Monoclinic Ca2CrSbO6 from first principles

This crystal was modelled from Sr2CrSbO6 (C2/m) by replacing Sr by Ca.

The DFT code relaxed the cell in PBEsol, with the DFT code's soft PAW datasets, plane waves to 420 eV, Gaussian smearing of 0.02 eV. A copy was also relaxed with the hybrid HSE06 and the machine-learned potential PET-OMat-S.

Computing times, on virtual CPUs of a shared AMD EPYC server
Method | k-points | One run
PBEsol | 6×6×6 | 77 s on 1 CPU
r2SCAN | 6×6×6 | 65 s on 1 CPU
HSE06 | 3×3×3 | 78 s on 1 CPU
HISS | 3×3×3 | 80 s on 1 CPU
PET-OMat-S | n/a | under 1 s on 1 CPU
PBEsol+DMFT (w2dynamics) | 8×8×8 | not given
One run is the wall time to compute the 10-atom cell from scratch, at fixed geometry with those k-points, plus any analysis of its bands, orbitals and charges, which differs between methods. Semilocal runs correct the energies, forces and stresses of HSE06 and HISS for a coarse k-mesh, and a single run's time leaves them out. DMFT's k-points and times are for primitive cells, which can have fewer atoms, and one run covers its bands and all the iterations of its loop.

Spin-orbit coupling is left out of the properties listed below, though the crystal holds Sb. The HSE06 k-mesh is coarse, which can put its gap about 0.1 eV off. Bulk Ca2CrSbO6 was computed with parallel spins. At its relaxed geometry under PBEsol, the lower of two antiparallel starts ends within 15 meV per magnetic atom, so the true order is left open.

Property | Method and value
Band gap (eV) | PBEsol gives 0.71, HSE06 gives 3.51
Formation energy (eV/atom) | PBEsol gives −2.325, HSE06 gives −2.402
Spin moment per atom (μB) | PBEsol gives 0.30, HSE06 gives 0.30
Volume per atom (Å³) | PBEsol gives 11.44, HSE06 gives 11.48, PET-OMat-S gives 12.03

In PBEsol the valence edge is mainly Cr d and O p; the conduction edge is mainly Cr d and Sb s. The hybrid HISS in a DFT program disagrees on the band gap, giving 4.86 eV. Dynamical mean-field theory (PBEsol+DMFT in w2dynamics; U = 5.7 eV and J = 0.7 eV on Cr d; a static U of 8 eV on O p and 2 eV on Sb p) describes the paramagnet at 600 K. Such results depend on U and J, and a gap is typically 0.6 eV off. The paramagnet is an insulator, whose states are 86% Cr d just below the gap and 57% just above. It has a gap of about 1.5 eV and unscreened d moments of up to 2.9 μB.

At 0 K, PBEsol finds no imaginary vibration at the zone centre, though PET-OMat-S finds it unstable, with imaginary vibration in a supercell of 80 atoms (down to 119i cm⁻¹).

The crystal is monoclinic (C2/m). Its primitive cell in extended XYZ format, in Å:
10
Lattice="4.7247 -2.7252 -0.0009 4.7247 2.7252 -0.0009 -3.2004 0 4.4438" pbc="T T T"
O 1.872 0 0.672
O 4.377 0 3.769
O 4.271 -1.37 1.353
O 1.978 1.37 3.089
O 1.978 -1.37 3.089
O 4.271 1.37 1.353
Cr 0 0 0
Ca 0.023 0 3.263
Ca 6.226 0 1.179
Sb 3.125 0 2.221